Computed properties of Ti2CrH2 (I4/mmm)

Ti2CrH2 was derived from Ti2CuH2 (I4/mmm) by replacing Cu by Ni, then replacing Ni by Fe, then replacing Fe by Cr.

Method
The geometry is from r2SCAN (our DFT code, 500 eV cutoff) under symmetry constraints. Values from the hybrid HSE06 (our DFT code) and PBEsol (our DFT code) follow a separate relaxation.

Computing times, on virtual CPUs of a shared AMD EPYC server
Method | k-points | One run
r2SCAN (our DFT code) | 14×14×14 | 43 s on 1 CPU
r2SCAN (VASP) | 14×14×14 | not given
PBEsol (our DFT code) | 14×14×14 | 35 s on 1 CPU
r2SCAN+rVV10 (our DFT code) | 14×14×14 | 34 s on 1 CPU
OFR2 (VASP) | 14×14×14 | not given
HSE06 (our DFT code) | 11×11×11 | 35 s on 6 CPUs
RPA@r2SCAN (VASP) | n/a | not given
One run is the wall time to compute the 5-atom cell from scratch, at fixed geometry with those k-points, plus any analysis of its bands, orbitals and charges, which differs between methods. The RPA's time for a cell covers about twenty starts of its program, on the primitive cell and several k-meshes, which count as one run.

The properties listed below are for a state with no moment on Cr. HSE06 tends to make a metal's bands too wide and its moments too large, so a GGA is often nearer to measurement. The density of states is a broadened average over interpolated bands, and can be 20% or more from the value at the Fermi level itself.

Structure
data_Ti2CrH2
_symmetry_space_group_name_H-M 'I4/mmm'
_symmetry_Int_Tables_number 139
_cell_length_a 3.124
_cell_length_b 3.124
_cell_length_c 10.08
_cell_angle_alpha 90
_cell_angle_beta 90
_cell_angle_gamma 90
loop_
_atom_site_label
_atom_site_fract_x
_atom_site_fract_y
_atom_site_fract_z
H1 0 0.5 0.25
Ti1 0 0 0.3578
Cr1 0 0 0

Stability
At 0 K, r2SCAN finds no imaginary vibration at the zone centre, though HSE06 finds it unstable, with imaginary vibration at the zone centre (down to 128i cm⁻¹). The RPA's numerical error is about 5 meV per atom in a crystal with a clear gap and 15 in one without, or at times three times that, so it doesn't resolve smaller differences. Its formation energies count from magnetic elements whose own energies can be 0.1 to 0.2 eV per atom off. In RPA@r2SCAN (VASP), at the r2SCAN geometry, this crystal's formation energy from the elements is −0.197 eV/atom.

Properties
Property | Method and value
Formation energy (eV/atom) | r2SCAN gives −0.206, HSE06 gives −0.078, PBEsol gives −0.290
Volume per atom (Å³) | r2SCAN gives 9.84, HSE06 gives 9.73, PBEsol gives 9.63
Bulk modulus (GPa) | PBEsol gives 165
Density of states at E_F (states/eV per atom) | r2SCAN gives 0.61, HSE06 gives 0.44, PBEsol gives 0.64
Shear modulus (GPa) | PBEsol gives 54
Debye temperature from elasticity (K) | PBEsol gives 511

It has no band gap in r2SCAN, and the states at the Fermi level are mainly Cr d and Ti d. It has none in HSE06 either.